Relaxed structures: Ti3Co5B2

One point defect at a time was put into Ti3Co5B2: B vacancy; C interstitial. The perfect cell has 40 atoms. Its lattice was held, and the atoms relaxed.

Ti3Co5B2 (P4/mbm), relaxed in r2SCAN:
{"group": "P4/mbm", "cell": {"a": 8.354, "c": 3.046}, "sites": [["B", "4g", 0.1205, 0.3795, 0], ["Co", "2c", 0, 0.5, 0.5], ["Co", "8j", 0.071, 0.2204, 0.5], ["Ti", "2a", 0, 0, 0], ["Ti", "4g", 0.1742, 0.6742, 0]]}

Ti3Co5B2 (P4/mbm), relaxed in PBEsol:
{"group": "P4/mbm", "cell": {"a": 8.32, "c": 3.033}, "sites": [["B", "4g", 0.1207, 0.3793, 0], ["Co", "2c", 0, 0.5, 0.5], ["Co", "8j", 0.0711, 0.22, 0.5], ["Ti", "2a", 0, 0, 0], ["Ti", "4g", 0.1743, 0.6743, 0]]}

A neutral B vacancy in Ti3Co5B2 (P4/mbm), 40-atom cell, relaxed in r2SCAN:
{"group": "Amm2", "cell": {"a": 6.093, "b": 11.814, "c": 11.814}, "sites": [["B", "2a", 0, 0, 0.1151], ["B", "2b", 0.5, 0, 0.121], ["B", "2b", 0.5, 0, 0.8774], ["B", "4d", 0, 0.1244, 0.5092], ["B", "4e", 0.5, 0.1169, 0.4945], ["Co", "4c", 0.2364, 0, 0.5012], ["Co", "4c", 0.2592, 0, 0.0001], ["Co", "8f", 0.2387, 0.1742, 0.3957], ["Co", "8f", 0.2487, 0.1044, 0.1753], ["Co", "8f", 0.2533, 0.1058, 0.8243], ["Co", "8f", 0.2614, 0.1762, 0.6039], ["Ti", "2a", 0, 0, 0.325], ["Ti", "2a", 0, 0, 0.6829], ["Ti", "2b", 0.5, 0, 0.3259], ["Ti", "2b", 0.5, 0, 0.672], ["Ti", "4d", 0, 0.1698, 0.9953], ["Ti", "4d", 0, 0.2472, 0.7462], ["Ti", "4e", 0.5, 0.1757, 0.0014], ["Ti", "4e", 0.5, 0.2498, 0.7549]]}

A neutral B vacancy in Ti3Co5B2 (P4/mbm), 40-atom cell, relaxed in PBEsol:
{"group": "Amm2", "cell": {"a": 6.066, "b": 11.767, "c": 11.767}, "sites": [["B", "2a", 0, 0, 0.1168], ["B", "2b", 0.5, 0, 0.1203], ["B", "2b", 0.5, 0, 0.8773], ["B", "4d", 0, 0.1245, 0.5083], ["B", "4e", 0.5, 0.1176, 0.4944], ["Co", "4c", 0.2382, 0, 0.5013], ["Co", "4c", 0.2557, 0, 0.9995], ["Co", "8f", 0.2398, 0.1745, 0.3955], ["Co", "8f", 0.2496, 0.1047, 0.1754], ["Co", "8f", 0.2512, 0.1056, 0.8241], ["Co", "8f", 0.2612, 0.1765, 0.6041], ["Ti", "2a", 0, 0, 0.3251], ["Ti", "2a", 0, 0, 0.6832], ["Ti", "2b", 0.5, 0, 0.3255], ["Ti", "2b", 0.5, 0, 0.6726], ["Ti", "4d", 0, 0.1701, 0.9957], ["Ti", "4d", 0, 0.2476, 0.7462], ["Ti", "4e", 0.5, 0.1752, 0.0013], ["Ti", "4e", 0.5, 0.249, 0.7551]]}

A neutral C interstitial in Ti3Co5B2 (P4/mbm), 40-atom cell, relaxed in r2SCAN:
41
Lattice="0 0 6.093 8.3539 0 0 0 8.3539 0" pbc="T T T"
B 5.145 1.127 0
Ti 2.671 1.537 0
Ti 6.886 2.742 0
B 0.747 3.206 0
C 2.209 3.606 0
Ti 4.159 4.165 0
B 7.479 5.128 0
Ti 1.491 5.579 0
Ti 5.65 6.899 0
B 3.13 7.356 0
Ti 0.041 8.347 0
Co 4.187 0.037 1.436
Co 6.041 4.802 1.43
Co 6.52 0.595 1.46
Co 3.629 6.068 1.543
Co 7.774 6.525 1.506
Co 0.586 1.813 1.571
Co 4.815 2.361 1.605
Co 1.854 7.781 1.557
Co 8.341 4.189 1.687
Co 2.405 3.626 1.816
Ti 8.319 0.004 3.046
B 5.2 0.945 3.046
Ti 2.757 1.45 3.046
Ti 6.879 2.701 3.046
B 0.958 3.096 3.046
Ti 4.304 4.265 3.046
B 7.249 5.231 3.046
Ti 1.478 5.685 3.046
Ti 5.634 6.948 3.046
B 3.233 7.412 3.046
Co 2.405 3.626 4.277
Co 8.341 4.189 4.406
Co 0.586 1.813 4.522
Co 4.815 2.361 4.488
Co 3.629 6.068 4.55
Co 1.854 7.781 4.536
Co 6.52 0.595 4.632
Co 7.774 6.525 4.587
Co 4.187 0.037 4.657
Co 6.041 4.802 4.663

A neutral C interstitial in Ti3Co5B2 (P4/mbm), 40-atom cell, relaxed in PBEsol:
41
Lattice="0 0 6.0662 8.3202 0 0 0 8.3202 0" pbc="T T T"
B 5.136 1.113 0
Ti 2.664 1.532 0
Ti 6.855 2.731 0
B 0.741 3.22 0
C 2.214 3.61 0
Ti 4.152 4.161 0
B 7.457 5.118 0
Ti 1.485 5.566 0
Ti 5.63 6.87 0
B 3.127 7.313 0
Ti 0.029 8.294 0
Co 4.168 0.038 1.433
Co 6.013 4.783 1.417
Co 6.496 0.592 1.465
Co 0.584 1.801 1.522
Co 3.613 6.04 1.548
Co 7.742 6.501 1.52
Co 1.843 7.75 1.539
Co 4.794 2.354 1.591
Co 8.31 4.172 1.683
Co 2.394 3.606 1.807
Ti 8.299 0.021 3.033
B 5.177 0.947 3.033
Ti 2.744 1.446 3.033
Ti 6.85 2.686 3.033
B 0.942 3.046 3.033
Ti 4.293 4.243 3.033
B 7.201 5.199 3.033
Ti 1.473 5.667 3.033
Ti 5.613 6.923 3.033
B 3.21 7.387 3.033
Co 2.394 3.606 4.259
Co 8.31 4.172 4.383
Co 0.584 1.801 4.545
Co 4.794 2.354 4.476
Co 3.613 6.04 4.518
Co 7.742 6.501 4.546
Co 1.843 7.75 4.527
Co 4.168 0.038 4.633
Co 6.496 0.592 4.601
Co 6.013 4.783 4.649
